Relaxed structures: Y6Rh2Al5InGe4

In Y6Rh2Al5InGe4, every In atom was replaced by Zn, Ga or Sn. Each began in the structure of Y6Rh2Al5InGe4, and the atoms and the lattice relaxed within its symmetry.

Y6Rh2Al5InGe4 (Amm2), relaxed in r2SCAN+D3(BJ):
{"group": "Amm2", "cell": {"a": 8.452, "b": 11.984, "c": 7.002}, "sites": [["Al", "2b", 0.5, 0, 0.7742], ["Al", "4d", 0, 0.1143, 0.1192], ["Al", "4e", 0.5, 0.1152, 0.1139], ["Ge", "4d", 0, 0.1729, 0.4923], ["Ge", "4e", 0.5, 0.1661, 0.5015], ["In", "2a", 0, 0, 0.7599], ["Rh", "4c", 0.2551, 0, 0.0099], ["Y", "4c", 0.2508, 0, 0.4111], ["Y", "8f", 0.2525, 0.2066, 0.7926]]}

Y6Rh2Al5InGe4 (Amm2), relaxed in HSE06:
{"group": "Amm2", "cell": {"a": 8.474, "b": 12.04, "c": 7.028}, "sites": [["Al", "2b", 0.5, 0, 0.774], ["Al", "4d", 0, 0.1144, 0.1189], ["Al", "4e", 0.5, 0.1152, 0.1143], ["Ge", "4d", 0, 0.1726, 0.4926], ["Ge", "4e", 0.5, 0.1661, 0.5016], ["In", "2a", 0, 0, 0.7598], ["Rh", "4c", 0.2555, 0, 0.0093], ["Y", "4c", 0.2507, 0, 0.4099], ["Y", "8f", 0.2522, 0.2062, 0.7933]]}

Y6Rh2Al5ZnGe4 (Amm2), relaxed in PBEsol:
{"group": "Amm2", "cell": {"a": 8.381, "b": 11.903, "c": 6.918}, "sites": [["Al", "2b", 0.5, 0, 0.7718], ["Al", "4d", 0, 0.1136, 0.1093], ["Al", "4e", 0.5, 0.1157, 0.1173], ["Ge", "4d", 0, 0.1678, 0.4978], ["Ge", "4e", 0.5, 0.1668, 0.5011], ["Rh", "4c", 0.2536, 0, 0.007], ["Y", "4c", 0.2484, 0, 0.4156], ["Y", "8f", 0.2488, 0.2058, 0.7924], ["Zn", "2a", 0, 0, 0.7623]]}

Y6Rh2Al5ZnGe4 (Amm2), relaxed in r2SCAN+D3(BJ):
{"group": "Amm2", "cell": {"a": 8.428, "b": 11.918, "c": 6.93}, "sites": [["Al", "2b", 0.5, 0, 0.7732], ["Al", "4d", 0, 0.113, 0.1086], ["Al", "4e", 0.5, 0.1149, 0.1167], ["Ge", "4d", 0, 0.1682, 0.4973], ["Ge", "4e", 0.5, 0.1668, 0.5013], ["Rh", "4c", 0.2537, 0, 0.0074], ["Y", "4c", 0.2482, 0, 0.416], ["Y", "8f", 0.2489, 0.206, 0.7921], ["Zn", "2a", 0, 0, 0.7638]]}

Y6Rh2Al5ZnGe4 (Amm2), relaxed in HSE06:
{"group": "Amm2", "cell": {"a": 8.448, "b": 11.982, "c": 6.97}, "sites": [["Al", "2a", 0, 0, 0.7734], ["Al", "4d", 0, 0.1149, 0.1169], ["Al", "4e", 0.5, 0.113, 0.1088], ["Ge", "4d", 0, 0.1668, 0.5014], ["Ge", "4e", 0.5, 0.1684, 0.4969], ["Rh", "4c", 0.2457, 0, 0.0077], ["Y", "4c", 0.2516, 0, 0.4141], ["Y", "8f", 0.2509, 0.2054, 0.793], ["Zn", "2b", 0.5, 0, 0.7629]]}

Y6Rh2Al5GaGe4 (Amm2), relaxed in PBEsol:
{"group": "Amm2", "cell": {"a": 8.376, "b": 11.925, "c": 6.906}, "sites": [["Al", "2b", 0.5, 0, 0.7701], ["Al", "4d", 0, 0.1147, 0.1152], ["Al", "4e", 0.5, 0.1153, 0.1157], ["Ga", "2a", 0, 0, 0.7675], ["Ge", "4d", 0, 0.1685, 0.4978], ["Ge", "4e", 0.5, 0.1663, 0.5002], ["Rh", "4c", 0.2518, 0, 0.0026], ["Y", "4c", 0.2483, 0, 0.4141], ["Y", "8f", 0.2492, 0.2059, 0.7928]]}

Y6Rh2Al5GaGe4 (Amm2), relaxed in r2SCAN+D3(BJ):
{"group": "Amm2", "cell": {"a": 8.415, "b": 11.944, "c": 6.92}, "sites": [["Al", "2b", 0.5, 0, 0.7713], ["Al", "4d", 0, 0.1141, 0.1148], ["Al", "4e", 0.5, 0.1148, 0.1149], ["Ga", "2a", 0, 0, 0.769], ["Ge", "4d", 0, 0.1688, 0.4975], ["Ge", "4e", 0.5, 0.1662, 0.5003], ["Rh", "4c", 0.2522, 0, 0.0028], ["Y", "4c", 0.248, 0, 0.4142], ["Y", "8f", 0.2491, 0.206, 0.7927]]}

Y6Rh2Al5GaGe4 (Amm2), relaxed in HSE06:
{"group": "Amm2", "cell": {"a": 8.435, "b": 11.996, "c": 6.95}, "sites": [["Al", "2a", 0, 0, 0.7711], ["Al", "4d", 0, 0.1149, 0.1151], ["Al", "4e", 0.5, 0.1142, 0.1148], ["Ga", "2b", 0.5, 0, 0.7684], ["Ge", "4d", 0, 0.1663, 0.5004], ["Ge", "4e", 0.5, 0.1686, 0.4977], ["Rh", "4c", 0.2473, 0, 0.0028], ["Y", "4c", 0.252, 0, 0.4129], ["Y", "8f", 0.2512, 0.2056, 0.7933]]}

Y6Rh2Al5SnGe4 (Amm2), relaxed in PBEsol:
{"group": "Amm2", "cell": {"a": 8.41, "b": 11.948, "c": 6.994}, "sites": [["Al", "2b", 0.5, 0, 0.7721], ["Al", "4d", 0, 0.1157, 0.1225], ["Al", "4e", 0.5, 0.1156, 0.1144], ["Ge", "4d", 0, 0.1746, 0.4913], ["Ge", "4e", 0.5, 0.1656, 0.5012], ["Rh", "4c", 0.2542, 0, 0.0088], ["Sn", "2a", 0, 0, 0.7626], ["Y", "4c", 0.2501, 0, 0.4111], ["Y", "8f", 0.252, 0.2066, 0.7917]]}

Y6Rh2Al5SnGe4 (Amm2), relaxed in r2SCAN+D3(BJ):
{"group": "Amm2", "cell": {"a": 8.452, "b": 11.96, "c": 7.01}, "sites": [["Al", "2a", 0, 0, 0.7732], ["Al", "4d", 0, 0.1153, 0.1124], ["Al", "4e", 0.5, 0.1153, 0.1221], ["Ge", "4d", 0, 0.1656, 0.5015], ["Ge", "4e", 0.5, 0.1747, 0.4911], ["Rh", "4c", 0.2452, 0, 0.0095], ["Sn", "2b", 0.5, 0, 0.7646], ["Y", "4c", 0.2502, 0, 0.4114], ["Y", "8f", 0.248, 0.2069, 0.7916]]}

Y6Rh2Al5SnGe4 (Amm2), relaxed in HSE06:
{"group": "Amm2", "cell": {"a": 8.477, "b": 12.016, "c": 7.023}, "sites": [["Al", "2b", 0.5, 0, 0.7724], ["Al", "4d", 0, 0.1154, 0.122], ["Al", "4e", 0.5, 0.1151, 0.1137], ["Ge", "4d", 0, 0.1743, 0.4918], ["Ge", "4e", 0.5, 0.1655, 0.5016], ["Rh", "4c", 0.2552, 0, 0.0079], ["Sn", "2a", 0, 0, 0.7639], ["Y", "4c", 0.2498, 0, 0.4101], ["Y", "8f", 0.2513, 0.2067, 0.7924]]}
